Crystal record: La2ScAlO6 (R-3)

The starting structure is that of LaAlO3 (R-3c), with half of the Al replaced by Sc in one ordered arrangement.

The geometry is from PBEsol (Quantum ESPRESSO, 90 Ry cutoff) under symmetry constraints. Single-point runs followed with the hybrid HSEsol (VASP) and r2SCAN (VASP). Values from the machine-learned potential SevenNet-0 follow a separate relaxation.

Computing times, on virtual CPUs of a shared server
Method | k-points | One run
PBEsol (Quantum ESPRESSO) | 5×5×5 | 3.1 min on 6 CPUs
r2SCAN (VASP) | 5×5×5 | not given
HSEsol (VASP) | 3×3×3 | not given
SevenNet-0 | n/a | under 1 s on 1 CPU
One run is the wall time to compute the 10-atom cell from scratch, at fixed geometry with those k-points, plus any analysis of its bands, orbitals and charges, which differs between methods.

The crystal is trigonal (R-3). Its primitive cell in JSON:
{"lattice_angstrom": [[4.4476, 2.7731, -1.601], [4.4476, 0.0, 3.202], [4.4476, -2.7731, -1.601]], "species": ["O", "O", "O", "O", "O", "O", "Al", "Sc", "La", "La"], "fractional": [[0.8081, 0.2636, 0.6719], [0.2636, 0.6719, 0.8081], [0.6719, 0.8081, 0.2636], [0.1919, 0.7364, 0.3281], [0.3281, 0.1919, 0.7364], [0.7364, 0.3281, 0.1919], [0.5, 0.5, 0.5], [0.0, 0.0, 0.0], [0.252, 0.252, 0.252], [0.748, 0.748, 0.748]]}

La has 3 O at 2.40 Å; Sc has 6 O at 2.06 Å; Al has 6 O at 1.91 Å.

At 0 K, SevenNet-0 finds no imaginary vibration in a supercell of 80 atoms.

Property | Method and value
Band gap (eV) | PBEsol gives 4.39, HSEsol gives 6.15, r2SCAN gives 5.01
Formation energy (eV/atom) | PBEsol gives −3.502, SevenNet-0 gives −3.441
Volume per atom (Å³) | PBEsol gives 11.85, SevenNet-0 gives 12.31
Bulk modulus (GPa) | SevenNet-0 gives 158

In PBEsol the gap is nearly direct; the valence edge is mainly O p; the conduction edge is mainly La f and Sc d.